Relaxed structures: CaAg2TeSe4

Films of CaAg2TeSe4 with (110) faces were cut to different thicknesses. Each has the bulk's composition, and bare surfaces. Indices refer to the conventional cell of the ordered crystal (Imma). The in-plane lattice was held at the bulk's, and all atoms relaxed.

The (110) surface of CaAg2TeSe4 (Imma), 5.7 Å film, relaxed in r2SCAN:
16
Lattice="8.1609 -0.0035 0 -0.081 8.1605 0 0 0 15.9717" pbc="T T F"
Se 5.945 2.016 6.02
Se 5.839 6.319 6.206
Se 1.918 2.19 6.368
Te 4.159 0.122 6.542
Ca 8.112 0.093 6.752
Se 1.857 6.043 6.91
Ag 0.001 3.81 7.204
Ag 4.572 3.877 7.273
Ag 6.368 5.691 8.699
Ag 6.474 2.102 8.768
Se 4.258 0.225 9.062
Ca 2.025 2.191 9.22
Te 1.959 6.143 9.43
Se 8.111 0.2 9.603
Se 3.938 4.4 9.765
Se 0.082 4.339 9.951

The (110) surface of CaAg2TeSe4 (Imma), 5.7 Å film, relaxed in PBEsol:
16
Lattice="8.033 0.0034 0 -0.0729 8.0327 0 0 0 15.9717" pbc="T T F"
Se 5.886 2.026 6.056
Se 5.746 6.178 6.202
Se 1.922 2.192 6.38
Te 4.052 0.111 6.558
Ca 7.97 0.092 6.76
Se 1.865 5.94 6.882
Ag -0.009 3.76 7.218
Ag 4.483 3.814 7.302
Ag 6.279 5.627 8.669
Ag 6.364 2.087 8.754
Se 4.202 0.193 9.09
Ca 2.002 2.173 9.211
Te 1.945 6.091 9.413
Se 7.95 0.171 9.592
Se 3.927 4.343 9.77
Se 0.048 4.238 9.916

The (110) surface of CaAg2TeSe4 (Imma), 8.5 Å film, relaxed in r2SCAN:
24
Lattice="8.1609 -0.0035 0 -0.081 8.1605 0 0 0 18.7989" pbc="T T F"
Se 5.886 6.176 6.285
Se 1.876 2.157 6.442
Ca 8.155 0.014 6.574
Se 1.964 6.062 6.596
Te 4.204 8.081 6.555
Se 6.066 2.05 6.73
Ag 3.955 3.853 6.675
Ag 0.085 4.04 6.762
Se 4.158 0.045 9.209
Ca 2.081 2.101 9.399
Ag 6.162 2.099 9.399
Se 4.127 4.307 9.39
Te 2.041 6.181 9.399
Ag 6.121 6.18 9.399
Se -0.045 8.056 9.409
Se 0.004 4.157 9.59
Ag 4.077 0.162 12.037
Ag 0.208 0.35 12.124
Se 6.258 2.148 12.069
Ca 4.168 4.185 12.225
Te 8.039 4.278 12.244
Se 2.117 6.301 12.203
Se 2.287 2.046 12.357
Se 6.357 6.184 12.514

The (110) surface of CaAg2TeSe4 (Imma), 8.5 Å film, relaxed in PBEsol:
24
Lattice="8.033 0.0034 0 -0.0729 8.0327 0 0 0 18.7989" pbc="T T F"
Se 1.902 2.118 6.455
Se 5.82 5.949 6.497
Ca 7.978 0.003 6.585
Se 1.966 5.902 6.611
Te 4.061 7.964 6.596
Ag 3.909 3.825 6.706
Ag 0.011 4.014 6.748
Se 6.047 2.181 6.794
Se 4.152 0.064 9.251
Ca 2.05 2.07 9.399
Ag 6.067 2.072 9.399
Se 4.071 4.208 9.42
Te 2.014 6.086 9.399
Ag 6.031 6.088 9.399
Se -0.043 7.965 9.379
Se 7.982 4.079 9.548
Se 6.087 1.962 12.005
Ag 4.09 0.127 12.05
Ag 0.192 0.315 12.093
Ca 4.156 4.14 12.214
Te -0.033 4.209 12.203
Se 2.062 6.27 12.188
Se 2.199 2.022 12.344
Se 6.241 6.227 12.302

The (110) surface of CaAg2TeSe4 (Imma), 11.3 Å film, relaxed in r2SCAN:
32
Lattice="8.1609 -0.0035 0 -0.081 8.1605 0 0 0 21.626" pbc="T T F"
Se 2.057 2.077 6.191
Se 5.921 6.253 6.396
Ca 0.031 0.084 6.549
Te 4.354 0.026 6.589
Se 1.992 6.112 6.647
Se 6.075 2.07 6.706
Ag 0.256 3.881 6.701
Ag 3.997 3.924 6.737
Ca 2.07 2.176 9.184
Te 1.97 6.19 9.302
Ag 6.142 6.159 9.318
Se 0.015 0.035 9.4
Se 4.148 0.094 9.409
Ag 6.179 2.13 9.446
Se -0.038 4.215 9.355
Se 4.085 4.299 9.459
Ag 4.132 0.063 12.18
Se 1.943 2.136 12.167
Se 6.148 2.114 12.217
Se 6.169 6.247 12.226
Ag 0.103 0.062 12.308
Te 0.032 4.233 12.325
Se 1.988 6.26 12.271
Ca 4.047 4.172 12.442
Se 4.191 0.168 14.92
Ag 2.317 2.228 14.889
Ag 2.325 5.969 14.925
Te 6.219 1.908 15.037
Se 0.11 4.212 14.979
Ca 6.119 6.23 15.077
Se 0.007 0.283 15.23
Se 4.146 4.185 15.435

The (110) surface of CaAg2TeSe4 (Imma), 11.3 Å film, relaxed in PBEsol:
32
Lattice="8.033 0.0034 0 -0.0729 8.0327 0 0 0 21.626" pbc="T T F"
Se 2.024 2.067 6.234
Se 5.858 6.063 6.547
Te 4.117 8.023 6.49
Ca 8.012 0.093 6.669
Ag 0.156 3.853 6.708
Se 2.031 6.036 6.7
Se 5.978 2.139 6.822
Ag 3.891 3.885 6.819
Ca 2.111 2.138 9.166
Ag 6.073 6.098 9.235
Ag 6.083 2.08 9.427
Se -0.007 4.136 9.357
Te 2.028 6.14 9.431
Se 8.028 0.034 9.518
Se 4.105 4.252 9.515
Se 4.135 0.096 9.592
Se 6.054 2.034 12.034
Se 1.898 2.024 12.111
Se 6.081 6.174 12.109
Ag 4.089 0.067 12.199
Te -0.01 4.083 12.195
Se 1.975 6.137 12.269
Ag 0.071 0.039 12.391
Ca 3.993 4.038 12.46
Se 4.029 0.171 14.804
Ag 2.263 2.242 14.807
Se 0.095 4.082 14.927
Ag 2.26 5.977 14.918
Ca 6.021 6.19 14.957
Se 0.104 0.254 15.079
Te 6.161 1.98 15.136
Se 4.063 4.126 15.392

The (110) surface of CaAg2TeSe4 (Imma), 14.1 Å film, relaxed in r2SCAN:
40
Lattice="8.1609 -0.0035 0 -0.081 8.1605 0 0 0 24.4532" pbc="T T F"
Se 1.894 2.175 6.138
Se 5.873 6.27 6.094
Te 4.359 0.034 6.455
Ca 8.145 0.071 6.453
Se 6.086 2.108 6.583
Ag 3.954 3.872 6.627
Ag 0.084 3.989 6.638
Se 1.909 6.083 6.619
Se 4.152 0.114 9.076
Ca 2.028 2.215 9.09
Te 1.904 6.251 9.225
Se 0.017 0.01 9.298
Ag 6.092 2.214 9.324
Se 4.059 4.322 9.306
Se 8.095 4.299 9.409
Ag 5.97 6.275 9.647
Se 6.201 2.063 12.026
Se 2.096 2.02 12.062
Ag 0.082 0.083 12.227
Ag 4.162 0.081 12.227
Te 0.041 4.163 12.227
Ca 4.122 4.161 12.227
Se 2.042 6.259 12.427
Se 6.147 6.303 12.391
Ag 2.274 2.047 14.806
Se 0.149 4.023 15.044
Se 4.184 4 15.147
Ag 2.151 6.108 15.129
Se 0.147 0.155 15.155
Te 6.339 2.071 15.229
Se 4.172 0.048 15.378
Ca 6.216 6.107 15.363
Se 6.334 2.24 17.834
Ag -0.001 4.336 17.815
Ag 4.289 4.45 17.826
Se 2.158 6.214 17.87
Ca 0.179 0.09 18
Te 3.965 0.127 17.998
Se 6.35 6.147 18.315
Se 2.371 2.052 18.36

The (110) surface of CaAg2TeSe4 (Imma), 14.1 Å film, relaxed in PBEsol:
40
Lattice="8.033 0.0034 0 -0.0729 8.0327 0 0 0 24.4532" pbc="T T F"
Se 2.003 2.054 6.259
Se 5.859 6.014 6.54
Ca 0 0.032 6.615
Te 4.146 7.985 6.577
Ag 3.931 3.81 6.726
Se 2.024 5.978 6.735
Se 6.018 2.088 6.758
Ag 0.148 3.847 6.757
Ca 2.09 2.133 9.206
Ag 6.104 6.104 9.324
Se 0.041 0.025 9.436
Ag 6.079 2.09 9.38
Se -0.019 4.123 9.435
Se 4.105 4.249 9.382
Te 2.027 6.139 9.418
Se 4.131 0.074 9.488
Se 6.079 1.983 12.043
Ag 0.081 0.081 12.227
Ag 4.097 0.083 12.227
Se 2.023 2.013 12.211
Te 0.044 4.098 12.227
Ca 4.061 4.099 12.227
Se 6.099 6.185 12.243
Se 2.042 6.216 12.41
Se 0.12 0.138 15.017
Se 4.063 0.092 14.965
Te 6.094 2.06 15.036
Se 0.107 4.073 15.018
Ag 2.018 2.094 15.129
Se 4.016 3.95 15.072
Ag 2.042 6.108 15.073
Ca 6.031 6.066 15.248
Se 6.097 2.221 17.718
Ag 4.19 4.389 17.728
Ag 7.973 4.352 17.696
Se 2.104 6.11 17.695
Ca 0.161 0.131 17.838
Te 3.976 0.213 17.877
Se 2.262 2.185 17.913
Se 6.119 6.145 18.194
